Computed properties of CuCdHf2O6 (R3)

CuCdHf2O6 was derived from MgCdSn2O6 (R3; itself made from CdSnO3 by substitution) by replacing Mg by Cu, then replacing Sn by Hf.

How was it computed?
PBEsol: plane-wave DFT (VASP), gave the structure
revPBE: plane-wave DFT (Quantum ESPRESSO), at the PBEsol geometry
PBE: all-electron DFT (FLEUR), at the PBEsol geometry

Computing times, on virtual CPUs of a shared server
Method | k-points | One run
PBEsol (VASP) | 7×7×7 | not given
revPBE (Quantum ESPRESSO) | 7×7×7 | 7.3 min on 12 CPUs
PBE (FLEUR) | 7×7×7 | not given
r2SCAN+rVV10 (VASP) | 7×7×7 | not given
One run is the wall time to compute the 10-atom cell from scratch, at fixed geometry with those k-points, plus any analysis of its bands, orbitals and charges, which differs between methods.

A machine-learned potential finds that this structure, once disturbed, distorts and gains at least 33 meV per atom. PBEsol often misses the gap of magnetic compounds like this one. The spins were started parallel, and another order may lie lower. The k-mesh alone can make changes of about 3% in the density of states, so its trend here is hardly resolved. A review of the runs doubts the spin moment per atom, density of states and formation energy from revPBE (Quantum ESPRESSO), as the run may have ended in a false, metastable or unconverged electronic or spin state. A review of the runs doubts the spin moment per atom and density of states from PBE (FLEUR), as a missing or small moment may come from starting with too little spin, or none.

Where are the atoms?
The crystal is trigonal (R3). Its primitive cell in fractional coordinates:
a, b, c = 5.679, 5.679, 5.679 Å; α, β, γ = 56.9°, 56.9°, 56.9°
O 0.447 0.0685 0.7553
O 0.2082 0.5555 0.9823
O 0.9823 0.2082 0.5555
O 0.0685 0.7553 0.447
O 0.7553 0.447 0.0685
O 0.5555 0.9823 0.2082
Cu 0.356 0.356 0.356
Cd 0.6318 0.6318 0.6318
Hf 0.1463 0.1463 0.1463
Hf 0.849 0.849 0.849

What does the calculation predict?
Property | Method and value
Formation energy (eV/atom) | PBEsol gives −2.402
Spin moment per atom (μB) | PBEsol gives 0.10, revPBE gives 0.00, PBE gives 0.00
Volume per atom (Å³) | PBEsol gives 12.03

It has no band gap in PBEsol, and the states at the Fermi level are mainly Cu d and O p. In Quantum ESPRESSO, PBEsol converged to another spin state. The machine-learned potential SevenNet-0 has no result, as it relaxes the crystal to another structure.